Sr2VRuO6 (P-1)

The starting structure is that of Ba2MnMoO6 (Fm-3m), with Mn replaced by V, Ba replaced by Sr, and Mo replaced by Ru.

Method
VASP relaxed the atoms and the lattice in PBE+U, with PBE PAW potentials (O, V_pv, Sr_sv, Ru_pv), a 520 eV cutoff, Gaussian smearing of 0.05 eV, U = 3.25 eV on V d and 5×5×5 k-points along the computed cell's own vectors. r2SCAN was run once at that geometry, with no U, from the same starting spins. The spins are collinear and spin–orbit coupling is left out, so no moment has an orbital part. An atom's moment is the part within a sphere round it, so the atoms' moments needn't add up to the cell's. In a test, such moments on V to Ni lay typically 0.2 to 0.4 μB from measured ordered moments. In a test, a search of spin orders like the one below ended with antiparallel spins for three in four known antiferromagnets, and with parallel ones for seven in eight ferromagnets.

Computing times, on virtual CPUs of a shared server
Method | k-points | Work | Runs | Total CPU time
PBE+U (VASP) | 5×5×5 | 1 cell of 10 atoms, relaxed | 18 | 4 h
r2SCAN (VASP) | 5×5×5 | 1 cell of 10 atoms, fixed geometry | 1 | 98 min
A total includes any relaxation, mostly from another method's geometry, and further runs for band edges, spin states, other properties or references, whose cells and meshes can differ.

In a metal, r2SCAN tends to overstate moments. The PBE+U formation energy is against the pure elements, each relaxed by the same method but with no U on V. It includes the fitted corrections of Wang et al. (2021) that the Materials Project uses: −0.687 eV for each O and −1.700 eV for each V. In a test on known compounds, such values lay typically 0.05 eV per atom from measured enthalpies, and over 0.18 in one case of ten. It doesn't show whether the crystal is stable against other compounds.

Structure
The crystal is triclinic, P-1 (No. 2), with a = 5.551 Å, b = 5.551 Å, c = 5.560 Å, α = 90.6°, β = 119.6°, γ = 119.6°. These and the sites are of the conventional cell, and the computed one has 10 atoms.

Element | Site | Position | Spin moment in PBE+U (μB) | Spin moment in r2SCAN (μB)
O | 2i | 0.5045, 0.2531, 0.7405 | 0.10 | 0.05
O | 2i | 0.4496, 0.2191, 0.2180 | 0.10 | 0.10
O | 2i | 0.0011, 0.2734, 0.7228 | 0.10 | 0.10
V | 1f | 1/2, 0, 1/2 | −1.16 | 0.38
Sr | 2i | 0.0007, 0.2506, 0.2503 | 0.00 | 0.00
Ru | 1e | 1/2, 1/2, 0 | 1.42 | 1.20

Results
Net spin moment of the 10-atom cell: PBE+U gives 1.00 μB, r2SCAN gives 2.19 μB
Formation energy: PBE+U gives −2.589 eV/atom
Volume: PBE+U gives 12.19 Å³ per atom

In PBE+U the state given has antiparallel spins that don't cancel, and no gap or one of under 0.1 eV. Its spins started with sizes of 3 μB on V and 2 μB on Ru. The crystal was first relaxed from a start with parallel spins, and two other patterns of signs were then tried at that geometry. The first state was taken further. The nearest other had no atom with a moment of 0.1 μB or more, with a net moment of 0.00 μB for this cell, and lay 146 meV per atom of V above it. An order that wasn't tried may lie lower. While the symmetry was kept, the lowest of these states had partly filled d levels and no gap. So it was relaxed again with no symmetry, which lets the d orbitals fill otherwise. That lowered it by 30 meV per atom, and gave the structure and values here. The orders weren't compared again. Any distortions of under 0.02 Å were then averaged out. The crystal started in the space group Fm-3m and ended in P-1. That change may belong to this one state at 0 K, and need not be seen in a sample. r2SCAN reached another spin state than PBE+U did.